Cubic HfTi3P4 from first principles

This crystal was built from HfZr3P4 (Pm-3m) by replacing Zr by Ti.

We optimised the atoms and lattice with plane-wave r2SCAN in our DFT code, keeping the symmetry. For comparison we relaxed it with the hybrid HSE06 (our DFT code), PBEsol (our DFT code) and the machine-learned potential PET-OMAD-S.

Computing times, on virtual CPUs of a shared AMD EPYC server
Method | k-points | One run
r2SCAN (our DFT code) | 7×7×7 | 22 s on 1 CPU
r2SCAN (VASP) | 7×7×7 | not given
PBEsol (our DFT code) | 7×7×7 | 18 s on 1 CPU
r2SCAN-L (VASP) | 7×7×7 | not given
r2SCAN+rVV10+SOC (our DFT code) | 7×7×7 | 38 s on 1 CPU
HSE06 (our DFT code) | 6×6×6 | 28 s on 4 CPUs
PET-OMAD-S | n/a | under 1 s on 1 CPU
PBEsol+DMFT (w2dynamics) | 10×10×10 | not given
One run is the wall time to compute the 8-atom cell from scratch, at fixed geometry with those k-points, plus any analysis of its bands, orbitals and charges, which differs between methods. DMFT's k-points and times are for primitive cells, which can have fewer atoms, and one run covers its bands and all the iterations of its loop.

The formation energy's elemental references include orthorhombic P. HSE06 tends to make a metal's bands too wide and its moments too large, so a GGA is often nearer to measurement. The density of states is a broadened average over interpolated bands, and can be 20% or more from the value at the Fermi level itself.

The crystal is cubic (Pm-3m). Its primitive cell in POSCAR format:
HfTi3P4
1.0
5.0619 0 0
0 5.0619 0
0 0 5.0619
P Ti Hf
4 3 1
Direct
0.5 0.5 0.5
0.5 0 0
0 0.5 0
0 0 0.5
0 0.5 0.5
0.5 0 0.5
0.5 0.5 0
0 0 0

At 0 K, PBEsol finds an imaginary vibration in a supercell of 64 atoms, which may only come from too few k-points, though HSE06 finds no imaginary vibration at the zone centre.

Property | r2SCAN | HSE06 | PBEsol | PET-OMAD-S
Formation energy (eV/atom) | −1.239 | −1.195 | −1.189 | −1.208
Volume per atom (Å³) | 16.21 | 15.95 | 15.73 | 15.71
Bulk modulus (GPa) | n/a | 148 | 146 | 150
Density of states at E_F (states/eV per atom) | 0.60 | 0.53 | 0.59 | n/a
Highest phonon at Γ (cm⁻¹) | n/a | 414 | 405 | 414

It has no band gap in r2SCAN, and the states at the Fermi level are mainly Ti d. It has none in HSE06 either. Dynamical mean-field theory (PBEsol+DMFT in w2dynamics; U = 3.7 eV and J = 0.57 eV on Ti d; a static U of 2 eV on P p) describes the paramagnet at 600 K. Such results depend on U and J, and some true Mott insulators stay metals. The paramagnet is a Fermi liquid. It has a mass enhancement of 1.2 and no large unscreened d moment.